Relaxed structures: Hg3HfSe2Br6

Shear strain was applied to Hg3HfSe2Br6 between [100] and [010]. The strain is the decrease of the right angle between them, in hundredths of a radian. Only the atoms relaxed in the strained cells.

Hg3HfSe2Br6 (P21/c), relaxed in PBEsol (GPAW):
{"group": "P2_1/c", "cell": {"a": 6.875, "b": 7.662, "c": 13.537, "beta": 91.93}, "sites": [["Br", "4e", 0.1802, 0.6521, 0.9382], ["Br", "4e", 0.3474, 0.0504, 0.6708], ["Br", "4e", 0.3623, 0.2063, 0.9321], ["Hf", "2d", 0.5, 0, 0.5], ["Hg", "2a", 0, 0, 0], ["Hg", "4e", 0.0065, 0.2009, 0.2627], ["Se", "4e", 0.1721, 0.5394, 0.6689]]}

Hg3HfSe2Br6 (P21/c), +1.12% shear strain between [100] and [010], relaxed in HSE06 (VASP):
{"group": "P-1", "cell": {"a": 7.184, "b": 7.826, "c": 13.705, "alpha": 89.99, "beta": 89.57, "gamma": 89.36}, "sites": [["Br", "2i", 0.2008, 0.6609, 0.061], ["Br", "2i", 0.2048, 0.8382, 0.5608], ["Br", "2i", 0.3443, 0.04, 0.3309], ["Br", "2i", 0.3462, 0.4617, 0.8304], ["Br", "2i", 0.3553, 0.2834, 0.5654], ["Br", "2i", 0.3585, 0.2169, 0.0633], ["Hf", "1e", 0.5, 0.5, 0], ["Hf", "1f", 0.5, 0, 0.5], ["Hg", "1a", 0, 0, 0], ["Hg", "1g", 0, 0.5, 0.5], ["Hg", "2i", 0.0068, 0.2786, 0.2441], ["Hg", "2i", 0.0108, 0.2214, 0.7438], ["Se", "2i", 0.1547, 0.5257, 0.3325], ["Se", "2i", 0.1567, 0.9714, 0.833]]}

Hg3HfSe2Br6 (P21/c), +1.12% shear strain between [100] and [010], relaxed in PBEsol (GPAW):
{"group": "P-1", "cell": {"a": 6.874, "b": 7.661, "c": 13.538, "alpha": 89.98, "beta": 88.06, "gamma": 89.36}, "sites": [["Br", "2i", 0.1775, 0.6512, 0.0615], ["Br", "2i", 0.1818, 0.8478, 0.5618], ["Br", "2i", 0.3466, 0.0506, 0.3293], ["Br", "2i", 0.3488, 0.4496, 0.829], ["Br", "2i", 0.3611, 0.2941, 0.5685], ["Br", "2i", 0.3638, 0.2063, 0.067], ["Hf", "1e", 0.5, 0.5, 0], ["Hf", "1f", 0.5, 0, 0.5], ["Hg", "1a", 0, 0, 0], ["Hg", "1g", 0, 0.5, 0.5], ["Hg", "2i", 0.0062, 0.201, 0.7372], ["Hg", "2i", 0.0065, 0.299, 0.2374], ["Se", "2i", 0.1717, 0.959, 0.831], ["Se", "2i", 0.1724, 0.5377, 0.3312]]}

Hg3HfSe2Br6 (P21/c), +1.12% shear strain between [100] and [010], relaxed in r2SCAN (VASP):
{"group": "P-1", "cell": {"a": 7.043, "b": 7.725, "c": 13.656, "alpha": 89.98, "beta": 88.36, "gamma": 89.36}, "sites": [["Br", "2i", 0.1847, 0.6507, 0.061], ["Br", "2i", 0.1882, 0.8491, 0.5611], ["Br", "2i", 0.35, 0.0489, 0.3299], ["Br", "2i", 0.3519, 0.4517, 0.8296], ["Br", "2i", 0.3638, 0.2931, 0.5657], ["Br", "2i", 0.366, 0.2075, 0.0643], ["Hf", "1e", 0.5, 0.5, 0], ["Hf", "1f", 0.5, 0, 0.5], ["Hg", "1a", 0, 0, 0], ["Hg", "1g", 0, 0.5, 0.5], ["Hg", "2i", 0.0069, 0.2967, 0.2384], ["Hg", "2i", 0.0072, 0.2031, 0.738], ["Se", "2i", 0.1644, 0.9601, 0.8317], ["Se", "2i", 0.1646, 0.5368, 0.3319]]}

Hg3HfSe2Br6 (P21/c), +2.25% shear strain between [100] and [010], relaxed in HSE06 (VASP):
{"group": "P-1", "cell": {"a": 7.184, "b": 7.827, "c": 13.705, "alpha": 89.97, "beta": 89.57, "gamma": 88.71}, "sites": [["Br", "2i", 0.1972, 0.659, 0.0605], ["Br", "2i", 0.2053, 0.8397, 0.5605], ["Br", "2i", 0.3442, 0.0409, 0.331], ["Br", "2i", 0.3483, 0.4618, 0.8299], ["Br", "2i", 0.3551, 0.2843, 0.5657], ["Br", "2i", 0.3618, 0.2163, 0.062], ["Hf", "1e", 0.5, 0.5, 0], ["Hf", "1f", 0.5, 0, 0.5], ["Hg", "1a", 0, 0, 0], ["Hg", "1g", 0, 0.5, 0.5], ["Hg", "2i", 0.0048, 0.2789, 0.2444], ["Hg", "2i", 0.0116, 0.2211, 0.7438], ["Se", "2i", 0.154, 0.5243, 0.3324], ["Se", "2i", 0.1574, 0.9698, 0.8331]]}

Hg3HfSe2Br6 (P21/c), +2.25% shear strain between [100] and [010], relaxed in PBEsol (GPAW):
{"group": "P-1", "cell": {"a": 6.874, "b": 7.662, "c": 13.538, "alpha": 89.96, "beta": 88.06, "gamma": 88.71}, "sites": [["Br", "2i", 0.1757, 0.6509, 0.0616], ["Br", "2i", 0.1835, 0.8479, 0.5619], ["Br", "2i", 0.3456, 0.0511, 0.3295], ["Br", "2i", 0.3497, 0.4497, 0.8289], ["Br", "2i", 0.3603, 0.2944, 0.5693], ["Br", "2i", 0.3653, 0.2065, 0.0663], ["Hf", "1e", 0.5, 0.5, 0], ["Hf", "1f", 0.5, 0, 0.5], ["Hg", "1a", 0, 0, 0], ["Hg", "1g", 0, 0.5, 0.5], ["Hg", "2i", 0.0059, 0.2003, 0.7368], ["Hg", "2i", 0.0061, 0.2996, 0.2375], ["Se", "2i", 0.1715, 0.9571, 0.8309], ["Se", "2i", 0.1726, 0.5363, 0.3313]]}

Hg3HfSe2Br6 (P21/c), +2.25% shear strain between [100] and [010], relaxed in r2SCAN (VASP):
{"group": "P-1", "cell": {"a": 7.043, "b": 7.725, "c": 13.656, "alpha": 89.96, "beta": 88.36, "gamma": 88.71}, "sites": [["Br", "2i", 0.1828, 0.6505, 0.0608], ["Br", "2i", 0.19, 0.8491, 0.5612], ["Br", "2i", 0.3492, 0.0488, 0.33], ["Br", "2i", 0.3531, 0.4517, 0.8294], ["Br", "2i", 0.3626, 0.2936, 0.5662], ["Br", "2i", 0.3673, 0.2079, 0.0638], ["Hf", "1e", 0.5, 0.5, 0], ["Hf", "1f", 0.5, 0, 0.5], ["Hg", "1a", 0, 0, 0], ["Hg", "1g", 0, 0.5, 0.5], ["Hg", "2i", 0.007, 0.2966, 0.2385], ["Hg", "2i", 0.0077, 0.2033, 0.7379], ["Se", "2i", 0.1643, 0.9585, 0.8317], ["Se", "2i", 0.1647, 0.5353, 0.3319]]}

Hg3HfSe2Br6 (P21/c), +3.38% shear strain between [100] and [010], relaxed in HSE06 (VASP):
{"group": "P-1", "cell": {"a": 7.185, "b": 7.828, "c": 13.705, "alpha": 89.96, "beta": 89.57, "gamma": 88.06}, "sites": [["Br", "2i", 0.1947, 0.658, 0.0604], ["Br", "2i", 0.2071, 0.8395, 0.5604], ["Br", "2i", 0.3433, 0.0418, 0.3312], ["Br", "2i", 0.3498, 0.462, 0.8296], ["Br", "2i", 0.3538, 0.2846, 0.5666], ["Br", "2i", 0.364, 0.2161, 0.061], ["Hf", "1e", 0.5, 0.5, 0], ["Hf", "1f", 0.5, 0, 0.5], ["Hg", "1a", 0, 0, 0], ["Hg", "1g", 0, 0.5, 0.5], ["Hg", "2i", 0.003, 0.279, 0.2445], ["Hg", "2i", 0.0129, 0.221, 0.7436], ["Se", "2i", 0.1533, 0.5228, 0.3322], ["Se", "2i", 0.1582, 0.9683, 0.8332]]}

Hg3HfSe2Br6 (P21/c), +3.38% shear strain between [100] and [010], relaxed in PBEsol (GPAW):
{"group": "P-1", "cell": {"a": 6.874, "b": 7.662, "c": 13.538, "alpha": 89.94, "beta": 88.06, "gamma": 88.06}, "sites": [["Br", "2i", 0.1736, 0.6503, 0.0615], ["Br", "2i", 0.1852, 0.848, 0.562], ["Br", "2i", 0.3448, 0.0514, 0.3296], ["Br", "2i", 0.3509, 0.4495, 0.8288], ["Br", "2i", 0.3595, 0.2948, 0.57], ["Br", "2i", 0.3669, 0.2067, 0.0657], ["Hf", "1e", 0.5, 0.5, 0], ["Hf", "1f", 0.5, 0, 0.5], ["Hg", "1a", 0, 0, 0], ["Hg", "1g", 0, 0.5, 0.5], ["Hg", "2i", 0.005, 0.1996, 0.7365], ["Hg", "2i", 0.0059, 0.3002, 0.2375], ["Se", "2i", 0.1711, 0.9553, 0.8308], ["Se", "2i", 0.173, 0.5348, 0.3314]]}

Hg3HfSe2Br6 (P21/c), +3.38% shear strain between [100] and [010], relaxed in r2SCAN (VASP):
{"group": "P-1", "cell": {"a": 7.044, "b": 7.726, "c": 13.656, "alpha": 89.94, "beta": 88.36, "gamma": 88.06}, "sites": [["Br", "2i", 0.1807, 0.65, 0.0607], ["Br", "2i", 0.1916, 0.8493, 0.5613], ["Br", "2i", 0.3482, 0.0491, 0.3301], ["Br", "2i", 0.3543, 0.4519, 0.8292], ["Br", "2i", 0.3618, 0.2941, 0.5669], ["Br", "2i", 0.3689, 0.208, 0.063], ["Hf", "1e", 0.5, 0.5, 0], ["Hf", "1f", 0.5, 0, 0.5], ["Hg", "1a", 0, 0, 0], ["Hg", "1g", 0, 0.5, 0.5], ["Hg", "2i", 0.0065, 0.2969, 0.2386], ["Hg", "2i", 0.0075, 0.2028, 0.7377], ["Se", "2i", 0.1642, 0.9567, 0.8316], ["Se", "2i", 0.1649, 0.5339, 0.3319]]}
